Crystal record: La2BiAs (P4/mmm)

This crystal was built from La2PAs (P4/mmm) by replacing P by Bi.

We optimised the atoms and lattice with plane-wave r2SCAN in VASP, keeping the symmetry. We then ran all-electron LDA+SOC (Elk) and RPA@r2SCAN (VASP) on the result. For comparison we relaxed it with PBEsol (VASP).

Computing times, on virtual CPUs of a shared Intel Xeon server
Method | k-points | One run
r2SCAN (VASP) | 9×9×6 | not given
PBEsol (VASP) | 9×9×6 | not given
LDA+SOC (Elk) | 9×9×6 | 8.9 min on 8 CPUs
r2SCAN-L (VASP) | 9×9×6 | not given
r2SCAN+D4 (VASP) | 9×9×6 | not given
HSE06 (VASP) | 8×8×6 | not given
RPA@r2SCAN (VASP) | n/a | not given
One run is the wall time to compute the 4-atom cell from scratch, at fixed geometry with those k-points, plus any analysis of its bands, orbitals and charges, which differs between methods. HSE06 (VASP) takes its exact exchange from every second k-point along each axis. The RPA's time for a cell covers about twenty starts of its program, on the primitive cell and several k-meshes, which count as one run.

The RPA's numerical error is about 5 meV per atom in a crystal with a clear gap and 15 in one without, or at times three times that, so it doesn't resolve smaller differences. The density of states is a broadened average over interpolated bands, and can be 20% or more from the value at the Fermi level itself.

Property | r2SCAN | PBEsol | LDA+SOC | RPA@r2SCAN
Formation energy (eV/atom) | −1.515 | −1.229 | n/a | −1.359
Volume per atom (Å³) | 33.39 | 31.93 | n/a | n/a
Bulk modulus (GPa) | 59 | 61 | n/a | n/a
Density of states at E_F (states/eV per atom) | 0.06 | 0.12 | 0.13 | n/a
Shear modulus (GPa) | 36 | 34 | n/a | n/a
Debye temperature from elasticity (K) | 233 | 227 | n/a | n/a

It has no band gap in r2SCAN. It has none in HSE06 either.

At 0 K, local-orbital PBEsol in the program SIESTA finds no imaginary vibration at the zone centre.

data_La2BiAs
_symmetry_space_group_name_H-M 'P4/mmm'
_symmetry_Int_Tables_number 123
_cell_length_a 4.553
_cell_length_b 4.553
_cell_length_c 6.444
_cell_angle_alpha 90
_cell_angle_beta 90
_cell_angle_gamma 90
loop_
_atom_site_label
_atom_site_fract_x
_atom_site_fract_y
_atom_site_fract_z
Bi1 0.5 0.5 0
As1 0 0 0.5
La1 0 0 0
La2 0.5 0.5 0.5